Tetragonal SmNiFeSn2 from first principles

The starting structure is that of SmCo2Ge2 (I4/mmm), with Co replaced by equal parts of Fe and Ni and Ge replaced by Sn in one ordered arrangement.

How was it computed?
We optimised the atoms and lattice with plane-wave PBEsol in VASP, keeping the symmetry. We then ran r2SCAN (VASP) on the result. For comparison we relaxed it with the machine-learned potential MACE-MPA-0.

Computing times, on virtual CPUs of a shared server
Method | k-points | One run
PBEsol (VASP) | 10×10×10 | 3.5 min on 16 CPUs
r2SCAN (VASP) | 10×10×10 | 28 min on 8 CPUs
MACE-MPA-0 | n/a | under 1 s on 1 CPU
One run is the wall time to compute the 5-atom cell from scratch, at fixed geometry with those k-points, plus any analysis of its bands, orbitals and charges, which differs between methods.

A machine-learned potential finds that this structure, once disturbed, distorts and gains at least 24 meV per atom. PBEsol: Without U the 4f levels lie too near the Fermi level. r2SCAN: Without U the 4f levels lie too near the Fermi level. Bulk SmNiFeSn2 was computed with parallel spins. At its relaxed geometry under PBEsol, one antiparallel start ends within 15 meV per magnetic atom, so the true order is left open. The k-mesh alone can make changes of about 3% in the density of states, so its trend here is hardly resolved.

What does the calculation predict?
Property | Method and value
Formation energy (eV/atom) | PBEsol gives −0.292, MACE-MPA-0 gives −0.288
Spin moment per atom (μB) | PBEsol gives 1.60, r2SCAN gives 1.66
Volume per atom (Å³) | PBEsol gives 20.26, MACE-MPA-0 gives 20.57
Bulk modulus (GPa) | MACE-MPA-0 gives 77

It has no band gap in PBEsol, and the states at the Fermi level are mainly Sm f.

What is known of its stability?
At 0 K, MACE-MPA-0 finds it unstable, with imaginary vibration in a supercell of 40 atoms (down to 26i cm⁻¹).

Where are the atoms?
Tetragonal, I-4m2 (No. 119), with a = 4.361 Å, c = 10.651 Å
Fe 2c (0, 1/2, 1/4)
Ni 2d (1/2, 0, 1/4)
Sn 4e (0, 0, 0.3652)
Sm 2a (0, 0, 0)